Relaxed structures: Ag5F3Br2

Films of Ag5F3Br2 with (100) faces were cut to different thicknesses. Each has the bulk's composition, and bare surfaces. Indices refer to the conventional cell of the ordered crystal (C2/m). The in-plane lattice was held at the bulk's, and all atoms relaxed.

The (100) surface of Ag5F3Br2 (C2/m), 5.1 Å film, relaxed in PBEsol:
10
Lattice="8.5375 0 0 0 3.9821 0 0 0 17.4031" pbc="T T F"
F 0.665 1.991 7.043
Br 4.788 0 7.107
Ag 1.617 0 7.705
Ag 6.836 1.991 7.693
F 7.879 0 8.702
Ag 3.61 1.991 8.702
Ag 5.603 0 9.698
Ag 0.384 1.991 9.71
Br 2.432 0 10.296
F 6.555 1.991 10.36

The (100) surface of Ag5F3Br2 (C2/m), 5.1 Å film, relaxed in r2SCAN:
10
Lattice="8.7705 0 0 0 3.9999 0 0 0 17.4031" pbc="T T F"
F 0.699 2 7.04
Br 4.958 0 7.114
Ag 7.13 2 7.612
Ag 1.608 0 7.676
F 8.094 0 8.702
Ag 3.709 2 8.702
Ag 5.81 0 9.728
Ag 0.288 2 9.791
Br 2.459 0 10.289
F 6.718 2 10.363

The (100) surface of Ag5F3Br2 (C2/m), 10.3 Å film, relaxed in PBEsol:
20
Lattice="8.5375 0 0 0 3.9821 0 0 0 22.5407" pbc="T T F"
Br 5.602 0 6.963
F 1.488 1.991 7.092
Ag 0.34 0 7.399
Ag 3.748 1.991 7.795
Ag 6.687 1.991 8.4
Br 2.524 0 9.463
F 7.967 0 9.554
Ag 0.547 1.991 10.386
F 6.264 1.991 10.627
Ag 3.946 1.991 10.732
Ag 6.885 0 11.809
F 4.566 0 11.914
Ag 1.746 0 12.155
F 2.863 1.991 12.986
Br 8.306 1.991 13.077
Ag 4.143 0 14.141
Ag 7.083 0 14.746
Ag 1.953 1.991 15.142
F 0.805 0 15.449
Br 5.228 1.991 15.578

The (100) surface of Ag5F3Br2 (C2/m), 15.4 Å film, relaxed in PBEsol:
30
Lattice="8.5375 0 0 0 3.9821 0 0 0 27.6784" pbc="T T F"
Br 6.18 0 6.941
Ag 0.417 0 7.24
F 1.447 1.991 7.474
Ag 4.533 1.991 8.116
Ag 7.365 1.991 8.492
Br 3.229 0 9.521
F 8.411 0 9.664
Ag 1.362 1.991 10.062
F 5.777 1.991 10.291
Ag 6.596 0 11.184
Ag 3.743 1.991 11.61
Br 8.452 1.991 12.352
F 4.708 0 12.631
Ag 1.921 0 12.696
Ag 7.22 0 13.839
F 2.951 1.991 13.839
F 1.194 0 15.047
Ag 3.982 0 14.983
Br 5.989 1.991 15.327
Ag 2.16 1.991 16.069
Ag 7.844 0 16.494
F 0.126 1.991 17.388
Ag 4.541 1.991 17.616
F 6.029 0 18.014
Br 2.674 0 18.157
Ag 7.075 1.991 19.186
Ag 1.37 1.991 19.562
F 4.456 1.991 20.205
Ag 5.486 0 20.438
Br 8.26 0 20.738

The (100) surface of Ag5F3Br2 (C2/m), 15.4 Å film, relaxed in r2SCAN:
30
Lattice="8.7705 0 0 0 3.9999 0 0 0 27.6784" pbc="T T F"
Br 6.36 0 6.848
Ag 0.435 0 7.129
F 1.41 2 7.489
Ag 4.72 2 8.097
Ag 7.602 2 8.464
Br 3.341 0 9.563
F 8.651 0 9.574
Ag 1.408 2 10
F 5.966 2 10.24
Ag 6.803 0 11.116
Ag 3.975 2 11.643
Br 8.721 2 12.329
Ag 2.005 0 12.728
F 4.935 0 12.669
Ag 7.417 0 13.839
F 3.032 2 13.839
F 1.129 0 15.01
Ag 4.059 0 14.951
Br 6.113 2 15.349
Ag 2.089 2 16.036
Ag 8.031 0 16.563
F 0.098 2 17.439
Ag 4.656 2 17.678
Br 2.724 0 18.116
F 6.184 0 18.105
Ag 7.233 2 19.215
Ag 1.344 2 19.581
F 4.654 2 20.19
Ag 5.629 0 20.549
Br 8.474 0 20.831

The (100) surface of Ag5F3Br2 (C2/m), 20.6 Å film, relaxed in PBEsol:
40
Lattice="8.5375 0 0 0 3.9821 0 0 0 32.816" pbc="T T F"
Br 5.879 0 6.91
Ag 0.054 0 7.216
F 1.104 1.991 7.41
Ag 4.271 1.991 8.102
Ag 7.023 1.991 8.535
Br 2.925 0 9.397
F 8.048 0 9.667
Ag 1.041 1.991 9.912
F 5.582 1.991 10.394
Ag 6.409 0 11.431
Ag 3.445 1.991 11.422
Br 8.289 1.991 12.284
F 4.368 0 12.534
Ag 1.706 0 12.674
F 2.696 1.991 13.69
Ag 7.443 0 14.041
Ag 3.907 0 14.78
F 0.949 0 15.222
Br 5.999 1.991 15.361
Ag 1.993 1.991 15.955
Ag 7.52 0 16.861
Br 3.514 0 17.455
F 0.027 1.991 17.594
Ag 5.606 1.991 18.036
Ag 2.07 1.991 18.775
F 6.817 0 19.126
Ag 7.807 1.991 20.142
F 5.145 1.991 20.282
Br 1.224 0 20.532
Ag 6.068 0 21.394
Ag 3.104 1.991 21.385
F 3.931 0 22.422
Ag 8.472 0 22.904
F 1.466 1.991 23.149
Br 6.588 1.991 23.419
Ag 2.49 0 24.281
Ag 5.242 0 24.714
F 8.409 0 25.406
Ag 0.921 1.991 25.6
Br 3.634 1.991 25.906

The (100) surface of Ag5F3Br2 (C2/m), 20.6 Å film, relaxed in r2SCAN:
40
Lattice="8.7705 0 0 0 3.9999 0 0 0 32.816" pbc="T T F"
Br 6.076 0 6.759
Ag 0.071 0 7.03
F 1.063 2 7.367
Ag 4.507 2 8.046
Ag 7.308 2 8.454
Br 3.073 0 9.397
F 8.349 0 9.534
Ag 1.137 2 9.828
F 5.78 2 10.273
Ag 6.638 0 11.249
Ag 3.677 2 11.442
Br 8.615 2 12.257
F 4.633 0 12.502
Ag 1.859 0 12.736
F 2.889 2 13.729
Ag 7.553 0 13.96
Ag 4.11 0 14.729
F 0.901 0 15.104
Br 6.237 2 15.424
Ag 1.876 2 15.92
Ag 7.897 0 16.896
Br 3.536 0 17.392
F 0.101 2 17.712
Ag 5.663 2 18.087
Ag 2.22 2 18.856
F 6.884 0 19.087
Ag 7.913 2 20.08
F 5.14 2 20.314
Br 1.158 0 20.559
Ag 6.096 0 21.374
Ag 3.135 2 21.567
F 3.992 0 22.543
Ag 8.636 0 22.988
F 1.424 2 23.282
Br 6.699 2 23.419
Ag 2.464 0 24.362
Ag 5.266 0 24.77
F 8.71 0 25.449
Ag 0.931 2 25.786
Br 3.697 2 26.057
